Relaxed structures: KFe2S3

Films of KFe2S3 with (110) faces were cut to different thicknesses. Each has the bulk's composition, and bare surfaces. The in-plane lattice was held at the bulk's, and all atoms relaxed.

The (110) surface of KFe2S3 (Cmcm), 6.7 Å film, relaxed in PBEsol (doubtful):
12
Lattice="5.086 0 0 0 6.8383 0 0 0 18.2791" pbc="T T F"
S 3.814 2.016 6.492
K 3.814 5.645 7.229
S 1.271 3.931 7.892
Fe 2.544 2.265 8.129
Fe 5.085 2.265 8.129
S 1.271 0.558 8.423
S 3.814 2.49 9.856
Fe 0.001 0.783 10.15
Fe 2.542 0.783 10.15
S 3.814 5.956 10.387
K 1.271 4.241 11.05
S 1.271 1.032 11.787

The (110) surface of KFe2S3 (Cmcm), 6.7 Å film, relaxed in r2SCAN (doubtful):
12
Lattice="5.1058 0 0 0 6.99 0 0 0 18.2791" pbc="T T F"
S 3.829 2.026 6.484
K 3.829 5.743 7.208
S 1.276 3.972 7.883
Fe 2.554 2.297 8.121
Fe 5.105 2.297 8.121
S 1.276 0.587 8.426
S 3.829 2.529 9.853
Fe 0.001 0.819 10.158
Fe 2.552 0.819 10.158
S 3.829 6.134 10.397
K 1.276 4.363 11.071
S 1.276 1.09 11.795

The (110) surface of KFe2S3 (Cmcm), 13.3 Å film, relaxed in PBEsol (doubtful):
24
Lattice="5.086 0 0 0 6.8383 0 0 0 24.9458" pbc="T T F"
S 3.814 2.066 6.496
K 3.814 5.641 7.213
S 1.271 3.938 7.952
Fe 2.546 2.277 8.143
Fe 5.083 2.277 8.143
S 1.271 0.564 8.406
S 3.814 2.468 9.873
Fe 2.545 0.752 10.131
Fe 5.084 0.752 10.131
S 3.814 5.928 10.372
K 1.271 4.233 11.284
S 1.271 0.969 11.779
S 3.814 3.604 13.166
K 3.814 0.34 13.662
S 1.271 5.482 14.574
Fe 0.002 3.82 14.814
Fe 2.541 3.82 14.814
S 1.271 2.105 15.073
S 3.814 4.008 16.54
Fe 0.003 2.295 16.803
Fe 2.54 2.295 16.803
S 3.814 0.635 16.994
K 1.271 5.77 17.733
S 1.271 2.507 18.45

The (110) surface of KFe2S3 (Cmcm), 13.3 Å film, relaxed in r2SCAN (doubtful):
24
Lattice="5.1058 0 0 0 6.99 0 0 0 24.9458" pbc="T T F"
S 3.829 2.09 6.417
K 3.829 5.746 7.127
S 1.276 3.989 7.886
Fe 2.556 2.319 8.065
Fe 5.103 2.319 8.065
S 1.276 0.603 8.338
S 3.829 2.514 9.8
Fe 2.555 0.797 10.069
Fe 5.104 0.797 10.069
S 3.829 6.115 10.306
K 1.276 4.357 11.278
S 1.276 1.04 11.717
S 3.829 3.633 13.229
K 3.829 0.317 13.668
S 1.276 5.549 14.64
Fe 0.002 3.877 14.877
Fe 2.551 3.877 14.877
S 1.276 2.16 15.146
S 3.829 4.071 16.608
Fe 0.003 2.355 16.881
Fe 2.55 2.355 16.881
S 3.829 0.685 17.06
K 1.276 5.918 17.819
S 1.276 2.584 18.529

The (110) surface of KFe2S3 (Cmcm), 20.0 Å film, relaxed in PBEsol (doubtful):
36
Lattice="5.086 0 0 0 6.8383 0 0 0 31.6126" pbc="T T F"
S 3.814 2.045 6.499
K 3.814 5.616 7.211
S 1.271 3.913 7.956
Fe 2.546 2.253 8.146
Fe 5.083 2.253 8.146
S 1.271 0.54 8.407
S 3.814 2.44 9.877
Fe 2.545 0.724 10.132
Fe 5.084 0.724 10.132
S 3.814 5.901 10.368
K 1.271 4.205 11.284
S 1.271 0.934 11.783
S 3.814 3.632 13.165
K 3.814 0.334 13.657
S 1.271 5.479 14.613
Fe 0 3.823 14.82
Fe 2.543 3.823 14.82
S 1.271 2.105 15.066
S 3.814 3.991 16.547
Fe 0 2.273 16.793
Fe 2.543 2.273 16.793
S 3.814 0.618 16.999
K 1.271 5.763 17.956
S 1.271 2.465 18.447
S 3.814 5.163 19.83
K 3.814 1.892 20.328
S 1.271 0.196 21.244
Fe 0.002 5.373 21.48
Fe 2.541 5.373 21.48
S 1.271 3.657 21.735
S 3.814 5.557 23.206
Fe 0.003 3.844 23.467
Fe 2.54 3.844 23.467
S 3.814 2.183 23.657
K 1.271 0.481 24.402
S 1.271 4.052 25.114

The (110) surface of KFe2S3 (Cmcm), 20.0 Å film, relaxed in r2SCAN (doubtful):
36
Lattice="5.1058 0 0 0 6.99 0 0 0 31.6126" pbc="T T F"
S 3.829 2.077 6.349
K 3.829 5.732 7.054
S 1.276 3.976 7.817
Fe 2.556 2.306 7.997
Fe 5.103 2.306 7.997
S 1.276 0.59 8.268
S 3.829 2.499 9.732
Fe 2.555 0.782 9.999
Fe 5.104 0.782 9.999
S 3.829 6.102 10.233
K 1.276 4.341 11.205
S 1.276 1.02 11.65
S 3.829 3.682 13.16
K 3.829 0.323 13.594
S 1.276 5.559 14.629
Fe 0 3.893 14.817
Fe 2.553 3.893 14.817
S 1.276 2.172 15.064
S 3.829 4.06 16.548
Fe 0 2.339 16.796
Fe 2.553 2.339 16.796
S 3.829 0.673 16.983
K 1.276 5.909 18.018
S 1.276 2.55 18.453
S 3.829 5.212 19.962
K 3.829 1.891 20.407
S 1.276 0.13 21.379
Fe 0.002 5.45 21.614
Fe 2.551 5.45 21.614
S 1.276 3.733 21.88
S 3.829 5.642 23.345
Fe 0.003 3.926 23.615
Fe 2.55 3.926 23.615
S 3.829 2.256 23.795
K 1.276 0.5 24.558
S 1.276 4.155 25.263
